Relaxed structures: Cd2SSe

In Cd2SSe, one S atom in 6 (site 1 of 3) was replaced by P or As. All runs used one cell of 24 atoms, in which the atoms and the lattice relaxed.

Cd2SSe (P1), relaxed in PBEsol (VASP):
24
Lattice="-2.4341 -4.2133 6.8826 2.4337 -4.2128 -6.8825 10.9558 2.1071 0.0011" pbc="T T T"
Cd 4.949 -4.213 -3.416
Cd 12.096 -4.213 -3.396
Cd 8.511 -2.106 -3.437
Cd 12.096 0 -3.396
Se 3.645 -6.32 -2.57
S 7.341 -4.212 -2.583
Se 3.645 -2.107 -2.57
S 10.913 -2.106 -2.604
Cd 10.943 -2.106 -0.077
Cd 3.756 -6.32 0.043
Cd 7.224 -4.212 -0.037
Cd 3.756 -2.107 0.043
Cd 7.224 0.001 -0.037
S 6.125 -6.319 0.889
Se 2.445 -4.213 0.855
Se 9.694 -4.212 0.855
S 6.125 -2.106 0.889
Se 2.446 0 0.855
Se 9.694 0.001 0.855
Cd 6.077 -2.106 3.446
Cd 2.515 -4.214 3.467
S 4.907 -4.213 4.3
S 8.479 -2.106 4.279
Cd 8.509 -2.106 6.806

P substituting for S (site 1 of 3) in Cd2SSe (P1), 1 in 6, spin-polarized, relaxed in PBEsol (VASP):
24
Lattice="-2.443 -4.2014 6.8511 2.426 -4.2107 -6.8628 11.0029 2.125 0.0182" pbc="T T T"
Se 4.856 -4.205 -6.005
Cd 5.008 -4.234 -3.368
Cd 12.106 -4.189 -3.378
Cd 8.531 -2.138 -3.383
Cd 12.162 0.028 -3.362
P 7.35 -4.191 -2.58
Se 3.66 -2.106 -2.568
S 10.965 -2.063 -2.592
Cd 7.241 -4.187 -0.077
Cd 10.991 -2.081 -0.067
Cd 3.773 -6.315 0.048
Cd 3.779 -2.086 0.049
Cd 7.239 0.019 -0.036
Se 2.453 -4.198 0.848
S 6.138 -6.285 0.89
Se 9.72 -4.176 0.861
S 6.145 -2.09 0.891
Se 9.721 0.022 0.853
Cd 2.543 -4.197 3.467
Cd 6.08 -2.043 3.457
S 4.934 -4.188 4.276
Se 1.184 -2.108 4.292
S 8.511 -2.089 4.261
Cd 8.532 -2.071 6.782

As substituting for S (site 1 of 3) in Cd2SSe (P1), 1 in 6, spin-polarized, relaxed in PBEsol (VASP):
24
Lattice="-2.4517 -4.2115 6.8677 2.4327 -4.2307 -6.8861 11.0362 2.1352 0.0193" pbc="T T T"
Cd 4.93 -4.263 -3.413
Cd 12.136 -4.207 -3.395
Cd 8.609 -2.092 -3.409
Cd 12.223 0.036 -3.368
As 7.356 -4.204 -2.598
Se 3.676 -2.104 -2.568
S 11.025 -2.063 -2.597
Cd 11.026 -2.082 -0.066
Cd 3.771 -6.332 0.045
Cd 7.267 -4.195 -0.006
Cd 7.271 0.023 -0.034
Cd 3.777 -2.092 0.051
Se 2.46 -4.211 0.848
Se 2.427 0.008 0.841
S 6.148 -6.312 0.884
Se 9.763 -4.187 0.866
S 6.154 -2.083 0.884
Se 9.752 0.025 0.855
Cd 6.132 -2.102 3.442
Cd 2.548 -4.208 3.466
S 4.942 -4.201 4.289
Se 1.17 -2.135 4.31
S 8.544 -2.098 4.268
Cd 8.549 -2.073 6.793
